Relaxed structures: K2TaNbO6

In K2TaNbO6 at 2.5 GPa, every K atom was replaced by Li, Na, Rb or Cs. Each began in the structure of K2TaNbO6, and the atoms and the lattice relaxed at 2.5 GPa within its symmetry.

Li2TaNbO6 (Fm-3m), at 2.5 GPa, relaxed in LDA (VASP):
{"group": "Fm-3m", "cell": {"a": 7.783}, "sites": [["Li", "8c", 0.25, 0.25, 0.25], ["Nb", "4a", 0, 0, 0], ["O", "24e", 0, 0, 0.2496], ["Ta", "4b", 0, 0, 0.5]]}

Na2TaNbO6 (Fm-3m), at 2.5 GPa, relaxed in LDA (VASP):
{"group": "Fm-3m", "cell": {"a": 7.811}, "sites": [["Na", "8c", 0.25, 0.25, 0.25], ["Nb", "4a", 0, 0, 0], ["O", "24e", 0, 0, 0.2496], ["Ta", "4b", 0, 0, 0.5]]}

Rb2TaNbO6 (Fm-3m), at 2.5 GPa, relaxed in LDA (VASP):
{"group": "Fm-3m", "cell": {"a": 7.966}, "sites": [["Nb", "4a", 0, 0, 0], ["O", "24e", 0, 0, 0.2498], ["Rb", "8c", 0.25, 0.25, 0.25], ["Ta", "4b", 0, 0, 0.5]]}

Cs2TaNbO6 (Fm-3m), at 2.5 GPa, relaxed in LDA (VASP):
{"group": "Fm-3m", "cell": {"a": 8.109}, "sites": [["Cs", "8c", 0.25, 0.25, 0.25], ["Nb", "4a", 0, 0, 0], ["O", "24e", 0, 0, 0.25], ["Ta", "4b", 0, 0, 0.5]]}
